Tetragonal TiCoPtAl from first principles

TiCoPtAl was modelled from TiCoNiAl (F-43m) by rearranging the Al and Ti atoms into a pattern of space group P4222, then replacing Ni by Pt.

The geometry is from r2SCAN (our DFT code, 500 eV cutoff) under symmetry constraints. Single-point runs followed with PBEsol+SOC (VASP). Values from the hybrid HSE06 (our DFT code) and PBEsol (our DFT code) follow a separate relaxation.

Computing times, on virtual CPUs of a shared AMD EPYC server
Method | k-points | One run
r2SCAN (our DFT code) | 5×5×5 | 1.7 min on 1 CPU
PBEsol (our DFT code) | 5×5×5 | 38 s on 1 CPU
PBEsol+SOC (VASP) | 5×5×5 | not given
r2SCAN (our DFT code, second run) | 5×5×5 | 60 s on 1 CPU
MS-PBEl (VASP) | 5×5×5 | not given
HSE06 (our DFT code) | 5×5×5 | 74 s on 8 CPUs
PBEsol+DMFT (w2dynamics) | 6×6×6 | not given
One run is the wall time to compute the 16-atom cell from scratch, at fixed geometry with those k-points, plus any analysis of its bands, orbitals and charges, which differs between methods. DMFT's k-points and times are for primitive cells, which can have fewer atoms, and one run covers its bands and all the iterations of its loop.

A machine-learned potential finds that this structure, once disturbed, distorts and gains at least 25 meV per atom. The properties listed below are for a state with no moment on Co. HSE06 tends to make a metal's bands too wide and its moments too large, so a GGA is often nearer to measurement. The density of states is a broadened average over interpolated bands, and can be 20% or more from the value at the Fermi level itself.

Property | Method and value
Formation energy (eV/atom) | r2SCAN gives −0.661, HSE06 gives −0.611, PBEsol gives −0.690
Volume per atom (Å³) | r2SCAN gives 13.70, HSE06 gives 13.68, PBEsol gives 13.54
Density of states within 0.4 eV of E_F (states/eV per atom) | r2SCAN gives 0.84, HSE06 gives 0.51, PBEsol gives 0.89, PBEsol+SOC gives 0.92
Highest phonon at Γ (cm⁻¹) | PBEsol gives 389

It has no band gap in r2SCAN, and the states at the Fermi level are mainly Ti d and Co d. It has none in HSE06 either. The force field EAM disagrees on the volume per atom, giving 14.88 Å³. Dynamical mean-field theory (PBEsol+DMFT in w2dynamics; U = 7.3 eV and J = 0.88 eV on Co d; U = 3.7 eV and J = 0.57 eV on Ti d) describes the paramagnet at 600 K. Such results depend on U and J. The paramagnet is a Fermi liquid. It has a mass enhancement of 1.5 and no large unscreened d moment.

At 0 K, r2SCAN finds a vibration that is very soft or unstable.

The crystal is tetragonal, P4222 (No. 93), with a = 6.231 Å, c = 5.646 Å. Its sites are Al 2c (0, 1/2, 0), 2b (1/2, 1/2, 0); Ti 2a (0, 0, 0), 2d (1/2, 0, 0); Co 4o (0.248, 0.248, 3/4); Pt 4n (0.261, 0.261, 1/4).